Relaxed structures: MgZnSSe

A uniaxial stress strained MgZnSSe along [001]. Positive strain is tensile. Indices refer to the conventional cell of the ordered crystal (Pmm2). On the tetragonal axes of the simpler crystal in which Mg and Zn aren't told apart, [001] is of the type <001>. The atoms and the rest of the lattice relaxed, so that the only stress is the imposed one.

MgZnSSe (Pmm2), -1% uniaxial strain along [001], relaxed in PBE (VASP):
{"group": "Pmm2", "cell": {"a": 4.036, "b": 4.072, "c": 5.672}, "sites": [["Mg", "1d", 0.5, 0.5, 0.4848], ["S", "1c", 0.5, 0, 0.2404], ["Se", "1b", 0, 0.5, 0.7629], ["Zn", "1a", 0, 0, 0.0119]]}

MgZnSSe (Pmm2), +1% uniaxial strain along [001], relaxed in PBE (VASP):
{"group": "Pmm2", "cell": {"a": 4.006, "b": 4.04, "c": 5.786}, "sites": [["Mg", "1d", 0.5, 0.5, 0.4854], ["S", "1c", 0.5, 0, 0.2402], ["Se", "1b", 0, 0.5, 0.7629], ["Zn", "1a", 0, 0, 0.0115]]}

MgZnSSe (Pmm2), +2% uniaxial strain along [001], relaxed in PBE (VASP):
{"group": "Pmm2", "cell": {"a": 3.992, "b": 4.025, "c": 5.844}, "sites": [["Mg", "1d", 0.5, 0.5, 0.4857], ["S", "1c", 0.5, 0, 0.2401], ["Se", "1b", 0, 0.5, 0.7629], ["Zn", "1a", 0, 0, 0.0113]]}

MgZnSSe (Pmm2), +2% uniaxial strain along [001], other dimensions held, relaxed in PBE (VASP):
{"group": "Pmm2", "cell": {"a": 4.021, "b": 4.056, "c": 5.844}, "sites": [["Mg", "1d", 0.5, 0.5, 0.4856], ["S", "1c", 0.5, 0, 0.2402], ["Se", "1b", 0, 0.5, 0.7631], ["Zn", "1a", 0, 0, 0.0112]]}
